Relaxed structures: In4AlP5

In In4AlP5, every P atom was replaced by N, As or Sb. Each began in the structure of In4AlP5, and the atoms and the lattice relaxed within its symmetry.

In4AlP5 (R3m), relaxed in HSE06 (our DFT code):
{"group": "R3m", "cell": {"a": 4.111, "c": 50.41}, "sites": [["Al", "3a", 0, 0, 0.0001], ["In", "3a", 0, 0, 0.2008], ["In", "3a", 0, 0, 0.3978], ["In", "3a", 0, 0, 0.6023], ["In", "3a", 0, 0, 0.7993], ["P", "3a", 0, 0, 0.0469], ["P", "3a", 0, 0, 0.2513], ["P", "3a", 0, 0, 0.4483], ["P", "3a", 0, 0, 0.6532], ["P", "3a", 0, 0, 0.8498]]}

In4AlP5 (R3m), relaxed in TM (VASP):
{"group": "R3m", "cell": {"a": 4.092, "c": 50.268}, "sites": [["Al", "3a", 0, 0, 0.9999], ["In", "3a", 0, 0, 0.201], ["In", "3a", 0, 0, 0.3977], ["In", "3a", 0, 0, 0.6026], ["In", "3a", 0, 0, 0.7993], ["P", "3a", 0, 0, 0.0466], ["P", "3a", 0, 0, 0.2514], ["P", "3a", 0, 0, 0.4482], ["P", "3a", 0, 0, 0.6535], ["P", "3a", 0, 0, 0.8498]]}

In4AlP5 (R3m), relaxed in HISS (our DFT code):
{"group": "R3m", "cell": {"a": 4.087, "c": 50.123}, "sites": [["Al", "3a", 0, 0, 0.9999], ["In", "3a", 0, 0, 0.2007], ["In", "3a", 0, 0, 0.3978], ["In", "3a", 0, 0, 0.6021], ["In", "3a", 0, 0, 0.7993], ["P", "3a", 0, 0, 0.1502], ["P", "3a", 0, 0, 0.3469], ["P", "3a", 0, 0, 0.5516], ["P", "3a", 0, 0, 0.7487], ["P", "3a", 0, 0, 0.9529]]}

In4AlP5 (R3m), relaxed in BLYP+D3(BJ) (SIESTA):
{"group": "R3m", "cell": {"a": 4.127, "c": 50.682}, "sites": [["Al", "3a", 0, 0, 0.9999], ["In", "3a", 0, 0, 0.2009], ["In", "3a", 0, 0, 0.3977], ["In", "3a", 0, 0, 0.6027], ["In", "3a", 0, 0, 0.7992], ["P", "3a", 0, 0, 0.0465], ["P", "3a", 0, 0, 0.2514], ["P", "3a", 0, 0, 0.4482], ["P", "3a", 0, 0, 0.6537], ["P", "3a", 0, 0, 0.8498]]}

In4AlN5 (R3m), relaxed in HSE06 (our DFT code):
{"group": "R3m", "cell": {"a": 3.436, "c": 42.348}, "sites": [["Al", "3a", 0, 0, 0.001], ["In", "3a", 0, 0, 0.2012], ["In", "3a", 0, 0, 0.3965], ["In", "3a", 0, 0, 0.6037], ["In", "3a", 0, 0, 0.7988], ["N", "3a", 0, 0, 0.045], ["N", "3a", 0, 0, 0.2519], ["N", "3a", 0, 0, 0.4471], ["N", "3a", 0, 0, 0.6552], ["N", "3a", 0, 0, 0.8495]]}

In4AlN5 (R3m), relaxed in HISS (our DFT code):
{"group": "R3m", "cell": {"a": 3.413, "c": 42.053}, "sites": [["Al", "3a", 0, 0, 0.0011], ["In", "3a", 0, 0, 0.2012], ["In", "3a", 0, 0, 0.3966], ["In", "3a", 0, 0, 0.6036], ["In", "3a", 0, 0, 0.7989], ["N", "3a", 0, 0, 0.0451], ["N", "3a", 0, 0, 0.2518], ["N", "3a", 0, 0, 0.4472], ["N", "3a", 0, 0, 0.655], ["N", "3a", 0, 0, 0.8495]]}

In4AlAs5 (R3m), relaxed in HSE06 (our DFT code):
{"group": "R3m", "cell": {"a": 4.258, "c": 52.193}, "sites": [["Al", "3a", 0, 0, 0], ["As", "3a", 0, 0, 0.1501], ["As", "3a", 0, 0, 0.3469], ["As", "3a", 0, 0, 0.5516], ["As", "3a", 0, 0, 0.7487], ["As", "3a", 0, 0, 0.9529], ["In", "3a", 0, 0, 0.2007], ["In", "3a", 0, 0, 0.3978], ["In", "3a", 0, 0, 0.6021], ["In", "3a", 0, 0, 0.7993]]}

In4AlAs5 (R3m), relaxed in HISS (our DFT code):
{"group": "R3m", "cell": {"a": 4.229, "c": 51.865}, "sites": [["Al", "3a", 0, 0, 0.9999], ["As", "3a", 0, 0, 0.1501], ["As", "3a", 0, 0, 0.347], ["As", "3a", 0, 0, 0.5515], ["As", "3a", 0, 0, 0.7488], ["As", "3a", 0, 0, 0.9528], ["In", "3a", 0, 0, 0.2007], ["In", "3a", 0, 0, 0.3979], ["In", "3a", 0, 0, 0.602], ["In", "3a", 0, 0, 0.7993]]}

In4AlSb5 (R3m), relaxed in HSE06 (our DFT code):
{"group": "R3m", "cell": {"a": 4.577, "c": 56.022}, "sites": [["Al", "3a", 0, 0, 0.0001], ["In", "3a", 0, 0, 0.2006], ["In", "3a", 0, 0, 0.3982], ["In", "3a", 0, 0, 0.6017], ["In", "3a", 0, 0, 0.7994], ["Sb", "3a", 0, 0, 0.1501], ["Sb", "3a", 0, 0, 0.3475], ["Sb", "3a", 0, 0, 0.5512], ["Sb", "3a", 0, 0, 0.7489], ["Sb", "3a", 0, 0, 0.9524]]}

In4AlSb5 (R3m), relaxed in TM (VASP):
{"group": "R3m", "cell": {"a": 4.549, "c": 55.707}, "sites": [["Al", "3a", 0, 0, 0.0002], ["In", "3a", 0, 0, 0.2005], ["In", "3a", 0, 0, 0.3981], ["In", "3a", 0, 0, 0.6017], ["In", "3a", 0, 0, 0.7993], ["Sb", "3a", 0, 0, 0.1501], ["Sb", "3a", 0, 0, 0.3473], ["Sb", "3a", 0, 0, 0.5513], ["Sb", "3a", 0, 0, 0.7489], ["Sb", "3a", 0, 0, 0.9525]]}

In4AlSb5 (R3m), relaxed in r2SCAN+SOC (our DFT code):
{"group": "R3m", "cell": {"a": 4.582, "c": 56.089}, "sites": [["Al", "3a", 0, 0, 0.9999], ["In", "3a", 0, 0, 0.2006], ["In", "3a", 0, 0, 0.3983], ["In", "3a", 0, 0, 0.6018], ["In", "3a", 0, 0, 0.7994], ["Sb", "3a", 0, 0, 0.0476], ["Sb", "3a", 0, 0, 0.2511], ["Sb", "3a", 0, 0, 0.4487], ["Sb", "3a", 0, 0, 0.6526], ["Sb", "3a", 0, 0, 0.8499]]}

In4AlSb5 (R3m), relaxed in HISS (our DFT code):
{"group": "R3m", "cell": {"a": 4.546, "c": 55.725}, "sites": [["Al", "3a", 0, 0, 0], ["In", "3a", 0, 0, 0.2005], ["In", "3a", 0, 0, 0.3983], ["In", "3a", 0, 0, 0.6016], ["In", "3a", 0, 0, 0.7994], ["Sb", "3a", 0, 0, 0.1501], ["Sb", "3a", 0, 0, 0.3476], ["Sb", "3a", 0, 0, 0.5512], ["Sb", "3a", 0, 0, 0.749], ["Sb", "3a", 0, 0, 0.9523]]}

In4AlSb5 (R3m), relaxed in BLYP+D3(BJ) (SIESTA):
{"group": "R3m", "cell": {"a": 4.582, "c": 56.145}, "sites": [["Al", "3a", 0, 0, 0.0002], ["In", "3a", 0, 0, 0.2006], ["In", "3a", 0, 0, 0.3979], ["In", "3a", 0, 0, 0.6018], ["In", "3a", 0, 0, 0.7993], ["Sb", "3a", 0, 0, 0.1501], ["Sb", "3a", 0, 0, 0.3471], ["Sb", "3a", 0, 0, 0.5514], ["Sb", "3a", 0, 0, 0.7489], ["Sb", "3a", 0, 0, 0.9527]]}

In4AlAs5 (R3m), held on the lattice of In4AlP5, relaxed in HSE06 (our DFT code):
{"group": "R3m", "cell": {"a": 4.111, "c": 50.41}, "sites": [["Al", "3a", 0, 0, 0.9996], ["As", "3a", 0, 0, 0.0468], ["As", "3a", 0, 0, 0.2514], ["As", "3a", 0, 0, 0.4483], ["As", "3a", 0, 0, 0.6535], ["As", "3a", 0, 0, 0.8498], ["In", "3a", 0, 0, 0.2009], ["In", "3a", 0, 0, 0.3978], ["In", "3a", 0, 0, 0.6026], ["In", "3a", 0, 0, 0.7993]]}

In4AlAs5 (R3m), held on the lattice of In4AlP5, relaxed in r2SCAN (our DFT code):
{"group": "R3m", "cell": {"a": 4.114, "c": 50.464}, "sites": [["Al", "3a", 0, 0, 0.9996], ["As", "3a", 0, 0, 0.0467], ["As", "3a", 0, 0, 0.2514], ["As", "3a", 0, 0, 0.4483], ["As", "3a", 0, 0, 0.6535], ["As", "3a", 0, 0, 0.8498], ["In", "3a", 0, 0, 0.2009], ["In", "3a", 0, 0, 0.3978], ["In", "3a", 0, 0, 0.6026], ["In", "3a", 0, 0, 0.7994]]}

In4AlAs5 (R3m), held on the lattice of In4AlP5, relaxed in HISS (our DFT code):
{"group": "R3m", "cell": {"a": 4.087, "c": 50.124}, "sites": [["Al", "3a", 0, 0, 0.9996], ["As", "3a", 0, 0, 0.0469], ["As", "3a", 0, 0, 0.2513], ["As", "3a", 0, 0, 0.4484], ["As", "3a", 0, 0, 0.6533], ["As", "3a", 0, 0, 0.8498], ["In", "3a", 0, 0, 0.2009], ["In", "3a", 0, 0, 0.3979], ["In", "3a", 0, 0, 0.6025], ["In", "3a", 0, 0, 0.7994]]}
